Computed properties of Sc6Ru2LiAg3 (I4mm)

This crystal was built from Sc3RuAg2 (P4/mmm) by replacing 25% of the Ag by Li in an ordered pattern.

The geometry is from r2SCAN (500 eV cutoff) under symmetry constraints. Values from PBEsol and the machine-learned potential PET-OMat-S follow a separate relaxation.

Computing times, on virtual CPUs of a shared AMD EPYC server
Method | k-points | One run
r2SCAN | 6×6×6 | 83 s on 1 CPU
PBEsol | 6×6×6 | 52 s on 1 CPU
r2SCAN+rVV10 | 6×6×6 | 53 s on 1 CPU
PET-OMat-S | n/a | under 1 s on 1 CPU
One run is the wall time to compute the 12-atom cell from scratch, at fixed geometry with those k-points, plus any analysis of its bands, orbitals and charges, which differs between methods.

The density of states is a broadened average over interpolated bands, and can be 20% or more from the value at the Fermi level itself.

Tetragonal, I4mm (No. 107), with a = 4.637 Å, c = 20.879 Å
Sc 4b (0, 1/2, 0.4991), 4b (0, 1/2, 0.1776), 4b (0, 1/2, 0.3227)
Ru 2a (0, 0, 0.2495), 2a (0, 0, 0.7504)
Li 2a (0, 0, 0.0899)
Ag 2a (0, 0, 0.5859), 2a (0, 0, 0.4109), 2a (0, 0, 0.9149)

At 0 K, r2SCAN finds no imaginary vibration at the zone centre. Its r2SCAN energy of mixing from Sc3RuAg2 and Sc3RuLi2 in the P4/mmm structure is −16 meV/atom.

Property | Method and value
Formation energy (eV/atom) | r2SCAN gives −0.394, PBEsol gives −0.371, PET-OMat-S gives −0.366
Volume per atom (Å³) | r2SCAN gives 18.71, PBEsol gives 18.15, PET-OMat-S gives 19.03
Bulk modulus (GPa) | PBEsol gives 91, PET-OMat-S gives 78
Density of states within 0.4 eV of E_F (states/eV per atom) | r2SCAN gives 0.68, PBEsol gives 0.75
Shear modulus (GPa) | PBEsol gives 41, PET-OMat-S gives 34
Debye temperature from elasticity (K) | PBEsol gives 326, PET-OMat-S gives 302

It has no band gap in r2SCAN.